Relaxed structures: AgO

In AgO, every O atom was replaced by S or Se. Each began in the structure of AgO, and the atoms and the lattice relaxed within its symmetry.

AgO (I41/a), relaxed in PBEsol (GPAW):
{"group": "I4_1/a", "origin": 2, "cell": {"a": 6.76, "c": 9.281}, "sites": [["Ag", "8c", 0, 0, 0], ["Ag", "8d", 0, 0, 0.5], ["O", "16f", 0.0849, 0.4936, 0.2093]]}

AgS (I41/acd), relaxed in PBEsol (GPAW):
{"group": "I4_1/acd", "origin": 2, "cell": {"a": 7.712, "c": 9.956}, "sites": [["Ag", "16c", 0, 0, 0], ["S", "16e", 0.0569, 0, 0.75]]}

AgSe (Fm-3m), unstable to distortion according to a learned potential, relaxed in PBEsol (GPAW):
{"group": "Fm-3m", "cell": {"a": 5.403}, "sites": [["Ag", "4a", 0, 0, 0], ["Se", "4b", 0, 0, 0.5]]}
